Computed properties of RbLiIrF6 (P312)

This crystal was built from RbLiRhF6 (P312) by replacing Rh by Ir.

How was it computed?
Structure relaxed by PBEsol in our DFT code. Also run on that structure: PBEsol+SOC (VASP). Relaxed separately: the machine-learned potential SevenNet-0.

Computing times, on virtual CPUs of a shared AMD EPYC server
Method | k-points | One run
PBEsol (our DFT code) | 5×5×4 | 34 s on 1 CPU
PBEsol+SOC (VASP) | 5×5×4 | not given
r2SCAN (our DFT code) | 5×5×4 | 34 s on 1 CPU
TASK (VASP) | 5×5×4 | not given
HSE06 (VASP) | 3×3×2 | not given
SevenNet-0 | n/a | under 1 s on 1 CPU
One run is the wall time to compute the 9-atom cell from scratch, at fixed geometry with those k-points, plus any analysis of its bands, orbitals and charges, which differs between methods.

Bulk RbLiIrF6 was computed with parallel spins. At its relaxed geometry under PBEsol, the lower of two antiparallel starts ends within 15 meV per magnetic atom, so the true order is left open. A review of the runs doubts the band gap and formation energy from r2SCAN (our DFT code), as the run may have ended in a false, metastable or unconverged electronic or spin state.

Where are the atoms?
data_RbLiIrF6
_symmetry_space_group_name_H-M 'P312'
_symmetry_Int_Tables_number 149
_cell_length_a 5.302
_cell_length_b 5.302
_cell_length_c 6.115
_cell_angle_alpha 90
_cell_angle_beta 90
_cell_angle_gamma 120
loop_
_atom_site_label
_atom_site_fract_x
_atom_site_fract_y
_atom_site_fract_z
Li1 0.3333 0.6667 0.5
F1 0.6449 0.017 0.3246
Rb1 0 0 0
Ir1 0.6667 0.3333 0.5

Rb has 6 F at 2.77 Å; Li has 6 F at 2.06 Å; Ir has 6 F at 1.95 Å.

What does the calculation predict?
Property | PBEsol | PBEsol+SOC | SevenNet-0
Band gap (eV) | 0.00 | 0.39 | n/a
Formation energy (eV/atom) | −2.164 | n/a | −2.177
Spin moment per atom (μB) | 0.11 | 0.05 | n/a
Volume per atom (Å³) | 16.54 | n/a | 17.15
Bulk modulus (GPa) | 26 | n/a | 26
Shear modulus (GPa) | 10 | n/a | 10

It has no band gap in PBEsol. The hybrid r2SCANh in our DFT code has no result, as its electronic state failed the program's own checks.

What is known of its stability?
At 0 K, PBEsol finds no imaginary vibration at the zone centre, though r2SCAN in our DFT code finds it unstable, with imaginary vibration at the zone centre (down to 669i cm⁻¹).